Relaxed structures: SrPbF4

In SrPbF4, every Pb atom was replaced by Zn, Cd or Ba. Each began in the structure of SrPbF4, and the atoms and the lattice relaxed within its symmetry.

SrCdF4 (P4/mmm), held on the lattice of SrPbF4, relaxed in PBEsol (Quantum ESPRESSO):
{"group": "P4/mmm", "cell": {"a": 4.117, "c": 5.83}, "sites": [["Cd", "1a", 0, 0, 0], ["F", "4i", 0, 0.5, 0.2378], ["Sr", "1d", 0.5, 0.5, 0.5]]}
